Crystal record: CoIr (P4/nmm)

CoIr was derived from Co (Fm-3m) by making a 4 + 4 superlattice of Co and Ir (001) planes.

How was it computed?
We optimised the atoms and lattice with plane-wave PBE in VASP, keeping the symmetry. We then ran r2SCAN (Quantum ESPRESSO) on the result. For comparison we relaxed it with the machine-learned potential SevenNet-l3i5.

Computing times, on virtual CPUs of a shared server
Method | k-points | One run
PBE (VASP) | 14×14×3 | not given
r2SCAN (Quantum ESPRESSO) | 14×14×3 | 25 min on 16 CPUs
SevenNet-l3i5 | n/a | under 1 s on 1 CPU
One run is the wall time to compute the 8-atom cell from scratch, at fixed geometry with those k-points, plus any analysis of its bands, orbitals and charges, which differs between methods.

The density of states is a broadened average over interpolated bands, and can be 20% or more from the value at the Fermi level itself. The spins were started parallel, and another order may lie lower. The k-mesh alone can make changes of about 3% in the density of states, so its trend here is hardly resolved.

What does the calculation predict?
Property | Method and value
Formation energy (eV/atom) | PBE gives 0.053, SevenNet-l3i5 gives −0.001
Bulk modulus (GPa) | SevenNet-l3i5 gives 212
Density of states within 0.4 eV of E_F (states/eV per atom) | PBE gives 1.24, r2SCAN gives 0.99

What has been measured?
A sample of this composition has been made, with a cell that fits Fm-3m (Filatov et al., 2008).

What is known of its stability?
At 0 K, SevenNet-l3i5 finds no imaginary vibration at the zone centre. In PBE it is unstable against its elements.

Where are the atoms?
The crystal is tetragonal (P4/nmm). Its primitive cell in POSCAR format:
CoIr
1.0
2.7 0 0
0 2.7 0
0 0 14.0871
Ir Co
4 4
Direct
0 0 0.9799
0 0 0.2571
0.5 0.5 0.1179
0.5 0.5 0.3951
0 0 0.5223
0 0 0.742
0.5 0.5 0.633
0.5 0.5 0.8527